Relaxed structures: AgAl

In AgAl, one Al atom in 16 (next to 3 Ag and 9 Al) was replaced by Ga, Cd or Sn. All runs used one cell of 32 atoms, in which the atoms and the lattice relaxed.

AgAl (R-3m), relaxed in r2SCAN:
{"group": "R-3m", "cell": {"a": 2.93, "c": 53.259}, "sites": [["Ag", "6c", 0, 0, 0.0616], ["Ag", "6c", 0, 0, 0.1891], ["Al", "6c", 0, 0, 0.3128], ["Al", "6c", 0, 0, 0.4367]]}

AgAl (R-3m), relaxed in PBEsol:
{"group": "R-3m", "cell": {"a": 2.927, "c": 52.634}, "sites": [["Ag", "6c", 0, 0, 0.0619], ["Ag", "6c", 0, 0, 0.1891], ["Al", "6c", 0, 0, 0.3125], ["Al", "6c", 0, 0, 0.4369]]}

AgAl (R-3m), relaxed in HSE06:
{"group": "R-3m", "cell": {"a": 2.956, "c": 53.405}, "sites": [["Ag", "6c", 0, 0, 0.0615], ["Ag", "6c", 0, 0, 0.1892], ["Al", "6c", 0, 0, 0.3128], ["Al", "6c", 0, 0, 0.4365]]}

Ga substituting for Al (next to 3 Ag and 9 Al) in AgAl (R-3m), 1 in 16, relaxed in r2SCAN:
{"group": "R3m", "cell": {"a": 5.864, "c": 53.257}, "sites": [["Ag", "3a", 0, 0, 0.0618], ["Ag", "3a", 0, 0, 0.1891], ["Ag", "3a", 0, 0, 0.8109], ["Ag", "3a", 0, 0, 0.9386], ["Ag", "9b", 0.1667, 0.3334, 0.3949], ["Ag", "9b", 0.1667, 0.3334, 0.5224], ["Ag", "9b", 0.1667, 0.3334, 0.1442], ["Ag", "9b", 0.1672, 0.3344, 0.2715], ["Al", "3a", 0, 0, 0.4366], ["Al", "3a", 0, 0, 0.5633], ["Al", "3a", 0, 0, 0.6872], ["Al", "9b", 0.0004, 0.5002, 0.5633], ["Al", "9b", 0.0005, 0.5002, 0.4367], ["Al", "9b", 0.0023, 0.5012, 0.6873], ["Al", "9b", 0.1667, 0.3334, 0.6461], ["Ga", "3a", 0, 0, 0.3134]]}

Ga substituting for Al (next to 3 Ag and 9 Al) in AgAl (R-3m), 1 in 16, relaxed in PBEsol:
{"group": "R3m", "cell": {"a": 5.857, "c": 52.609}, "sites": [["Ag", "3a", 0, 0, 0.0617], ["Ag", "3a", 0, 0, 0.1891], ["Ag", "3a", 0, 0, 0.8109], ["Ag", "3a", 0, 0, 0.9379], ["Ag", "9b", 0, 0.5, 0.8109], ["Ag", "9b", 0, 0.5, 0.9382], ["Ag", "9b", 0.0001, 0.5, 0.1891], ["Ag", "9b", 0.0007, 0.5004, 0.062], ["Al", "3a", 0, 0, 0.3126], ["Al", "3a", 0, 0, 0.437], ["Al", "3a", 0, 0, 0.5631], ["Al", "9b", 0.0002, 0.5001, 0.6875], ["Al", "9b", 0.1668, 0.3335, 0.7703], ["Al", "9b", 0.1669, 0.3339, 0.8964], ["Al", "9b", 0.1679, 0.3358, 0.6458], ["Ga", "3a", 0, 0, 0.6868]]}

Ga substituting for Al (next to 3 Ag and 9 Al) in AgAl (R-3m), 1 in 16, relaxed in HSE06:
{"group": "R3m", "cell": {"a": 5.917, "c": 53.39}, "sites": [["Ag", "3a", 0, 0, 0.0617], ["Ag", "3a", 0, 0, 0.1893], ["Ag", "3a", 0, 0, 0.8107], ["Ag", "3a", 0, 0, 0.9388], ["Ag", "9b", 0.1667, 0.3333, 0.3947], ["Ag", "9b", 0.1667, 0.3334, 0.1441], ["Ag", "9b", 0.1667, 0.3334, 0.5226], ["Ag", "9b", 0.1671, 0.3343, 0.2717], ["Al", "3a", 0, 0, 0.4365], ["Al", "3a", 0, 0, 0.5634], ["Al", "3a", 0, 0, 0.6871], ["Al", "9b", 0.0004, 0.5002, 0.5635], ["Al", "9b", 0.0006, 0.5003, 0.4366], ["Al", "9b", 0.0027, 0.5014, 0.6873], ["Al", "9b", 0.1668, 0.3337, 0.6462], ["Ga", "3a", 0, 0, 0.3134]]}

Cd substituting for Al (next to 3 Ag and 9 Al) in AgAl (R-3m), 1 in 16, relaxed in r2SCAN:
{"group": "R3m", "cell": {"a": 5.879, "c": 53.48}, "sites": [["Ag", "3a", 0, 0, 0.0628], ["Ag", "3a", 0, 0, 0.1889], ["Ag", "3a", 0, 0, 0.8109], ["Ag", "3a", 0, 0, 0.9385], ["Ag", "9b", 0.1668, 0.3335, 0.1442], ["Ag", "9b", 0.1668, 0.3336, 0.5222], ["Ag", "9b", 0.1668, 0.3336, 0.3954], ["Ag", "9b", 0.1689, 0.3379, 0.2703], ["Al", "3a", 0, 0, 0.4369], ["Al", "3a", 0, 0, 0.5624], ["Al", "3a", 0, 0, 0.6875], ["Al", "9b", 0.0008, 0.5004, 0.4371], ["Al", "9b", 0.0014, 0.5007, 0.3127], ["Al", "9b", 0.0014, 0.5007, 0.5628], ["Al", "9b", 0.0067, 0.5034, 0.6883], ["Cd", "3a", 0, 0, 0.3129]]}

Cd substituting for Al (next to 3 Ag and 9 Al) in AgAl (R-3m), 1 in 16, relaxed in PBEsol:
{"group": "R3m", "cell": {"a": 5.868, "c": 52.864}, "sites": [["Ag", "3a", 0, 0, 0.0618], ["Ag", "3a", 0, 0, 0.189], ["Ag", "3a", 0, 0, 0.8112], ["Ag", "3a", 0, 0, 0.9369], ["Ag", "9b", 0.0002, 0.5001, 0.9377], ["Ag", "9b", 0.0002, 0.5001, 0.189], ["Ag", "9b", 0.0003, 0.5001, 0.8112], ["Ag", "9b", 0.0042, 0.5021, 0.0633], ["Al", "3a", 0, 0, 0.3123], ["Al", "3a", 0, 0, 0.4378], ["Al", "3a", 0, 0, 0.5628], ["Al", "9b", 0.1671, 0.3342, 0.896], ["Al", "9b", 0.1672, 0.3344, 0.7707], ["Al", "9b", 0.1674, 0.3347, 0.021], ["Al", "9b", 0.1699, 0.3398, 0.6448], ["Cd", "3a", 0, 0, 0.6871]]}

Cd substituting for Al (next to 3 Ag and 9 Al) in AgAl (R-3m), 1 in 16, relaxed in HSE06:
{"group": "R3m", "cell": {"a": 5.933, "c": 53.645}, "sites": [["Ag", "3a", 0, 0, 0.0612], ["Ag", "3a", 0, 0, 0.1892], ["Ag", "3a", 0, 0, 0.811], ["Ag", "3a", 0, 0, 0.9372], ["Ag", "9b", 0.0002, 0.5001, 0.1892], ["Ag", "9b", 0.0003, 0.5001, 0.8111], ["Ag", "9b", 0.0003, 0.5001, 0.9381], ["Ag", "9b", 0.0047, 0.5024, 0.063], ["Al", "3a", 0, 0, 0.3126], ["Al", "3a", 0, 0, 0.4375], ["Al", "3a", 0, 0, 0.5632], ["Al", "9b", 0.1672, 0.3344, 0.8964], ["Al", "9b", 0.1675, 0.3349, 0.0206], ["Al", "9b", 0.1677, 0.3354, 0.7704], ["Al", "9b", 0.1705, 0.341, 0.645], ["Cd", "3a", 0, 0, 0.687]]}

Sn substituting for Al (next to 3 Ag and 9 Al) in AgAl (R-3m), 1 in 16, relaxed in r2SCAN:
{"group": "R3m", "cell": {"a": 5.909, "c": 53.381}, "sites": [["Ag", "3a", 0, 0, 0.0633], ["Ag", "3a", 0, 0, 0.189], ["Ag", "3a", 0, 0, 0.8108], ["Ag", "3a", 0, 0, 0.9389], ["Ag", "9b", 0, 0.5, 0.8108], ["Ag", "9b", 0.1669, 0.3337, 0.3952], ["Ag", "9b", 0.1669, 0.3339, 0.5221], ["Ag", "9b", 0.1701, 0.3403, 0.27], ["Al", "3a", 0, 0, 0.4367], ["Al", "3a", 0, 0, 0.5622], ["Al", "3a", 0, 0, 0.6873], ["Al", "9b", 0.0016, 0.5008, 0.437], ["Al", "9b", 0.002, 0.501, 0.5628], ["Al", "9b", 0.0119, 0.5059, 0.6886], ["Al", "9b", 0.1668, 0.3336, 0.6464], ["Sn", "3a", 0, 0, 0.3132]]}

Sn substituting for Al (next to 3 Ag and 9 Al) in AgAl (R-3m), 1 in 16, relaxed in PBEsol:
{"group": "R3m", "cell": {"a": 5.896, "c": 52.794}, "sites": [["Ag", "3a", 0, 0, 0.0636], ["Ag", "3a", 0, 0, 0.1889], ["Ag", "3a", 0, 0, 0.8109], ["Ag", "3a", 0, 0, 0.9384], ["Ag", "9b", 0.1667, 0.3334, 0.1442], ["Ag", "9b", 0.1669, 0.3338, 0.3955], ["Ag", "9b", 0.167, 0.3339, 0.522], ["Ag", "9b", 0.17, 0.3401, 0.2698], ["Al", "3a", 0, 0, 0.437], ["Al", "3a", 0, 0, 0.5619], ["Al", "3a", 0, 0, 0.6875], ["Al", "9b", 0.0017, 0.5008, 0.4373], ["Al", "9b", 0.0017, 0.5009, 0.5626], ["Al", "9b", 0.0115, 0.5058, 0.6889], ["Al", "9b", 0.1668, 0.3335, 0.646], ["Sn", "3a", 0, 0, 0.3129]]}

Sn substituting for Al (next to 3 Ag and 9 Al) in AgAl (R-3m), 1 in 16, relaxed in HSE06:
{"group": "R3m", "cell": {"a": 5.954, "c": 53.597}, "sites": [["Ag", "3a", 0, 0, 0.061], ["Ag", "3a", 0, 0, 0.1893], ["Ag", "3a", 0, 0, 0.8109], ["Ag", "3a", 0, 0, 0.9368], ["Ag", "9b", 0, 0.5, 0.1894], ["Ag", "9b", 0.0003, 0.5001, 0.9384], ["Ag", "9b", 0.0005, 0.5003, 0.8111], ["Ag", "9b", 0.0067, 0.5033, 0.0631], ["Al", "3a", 0, 0, 0.3128], ["Al", "3a", 0, 0, 0.4377], ["Al", "3a", 0, 0, 0.5635], ["Al", "9b", 0.0005, 0.5003, 0.6869], ["Al", "9b", 0.1676, 0.3353, 0.7703], ["Al", "9b", 0.1678, 0.3355, 0.8965], ["Al", "9b", 0.1728, 0.3455, 0.6448], ["Sn", "3a", 0, 0, 0.6868]]}
